Relaxed structures: W2S3Te

One point defect at a time was put into W2S3Te: S vacancy (site 3 of 3); W vacancy (next to 3 S and 3 Te); Te interstitial. The perfect cell has 24 atoms. Its lattice was held, and the atoms relaxed.

A neutral S vacancy (site 3 of 3) in W2S3Te (P3m1), 24-atom cell, relaxed in PBE+D3(BJ) (VASP):
{"group": "P3m1", "cell": {"a": 6.468, "c": 12.525}, "sites": [["S", "1a", 0, 0, 0.3659], ["S", "1c", "2/3", "1/3", 0.89], ["S", "3d", 0.0059, 0.503, 0.3658], ["S", "3d", 0.1665, 0.3329, 0.8902], ["S", "3d", 0.5012, 0.0024, 0.1201], ["Te", "1c", "2/3", "1/3", 0.6121], ["Te", "3d", 0.1667, 0.3333, 0.612], ["W", "1a", 0, 0, 0.7688], ["W", "1c", "2/3", "1/3", 0.2435], ["W", "3d", 0.0002, 0.5001, 0.7689], ["W", "3d", 0.1635, 0.3269, 0.2428]]}

A neutral W vacancy (next to 3 S and 3 Te) in W2S3Te (P3m1), 24-atom cell, spin-polarized, relaxed in PBE+D3(BJ) (VASP):
{"group": "P3m1", "cell": {"a": 6.468, "c": 12.525}, "sites": [["S", "1a", 0, 0, 0.8872], ["S", "1b", "1/3", "2/3", 0.1182], ["S", "1b", "1/3", "2/3", 0.3641], ["S", "3d", 0.0249, 0.5124, 0.8875], ["S", "3d", 0.3319, 0.166, 0.3644], ["S", "3d", 0.3344, 0.1672, 0.1171], ["Te", "1a", 0, 0, 0.6321], ["Te", "3d", 0.0038, 0.5019, 0.6067], ["W", "1a", 0, 0, 0.24], ["W", "3d", 0.3625, 0.1812, 0.7802], ["W", "3d", 0.5002, 0.0005, 0.241]]}

A neutral Te interstitial in W2S3Te (P3m1), 24-atom cell, relaxed in PBE+D3(BJ) (VASP):
25
Lattice="6.4676 0 0 -3.2338 5.6011 0 0 0 12.5252" pbc="T T T"
S 2.37 1.421 1.164
S 5.648 1.399 1.174
S 0.795 4.149 1.164
S 4.005 4.184 1.185
W 3.96 0.424 2.614
W 0.81 0.429 2.683
W -0.844 3.295 2.683
W 2.403 3.259 2.731
S 5.545 1.339 4.022
S 2.429 1.361 4.234
S 0.772 4.231 4.234
S 4.023 4.194 4.289
Te 0.136 1.95 6.086
Te 4.059 2.384 8.02
Te 2.473 5.131 8.02
Te -0.772 5.16 7.965
Te 0.939 2.414 8.461
W 4.075 0.49 9.985
W 0.84 0.379 10.05
W -0.873 3.345 10.05
W 2.583 3.363 10.131
S 4.104 2.304 11.548
S 0.829 2.35 11.471
S -0.748 5.174 11.521
S 2.427 5.209 11.548
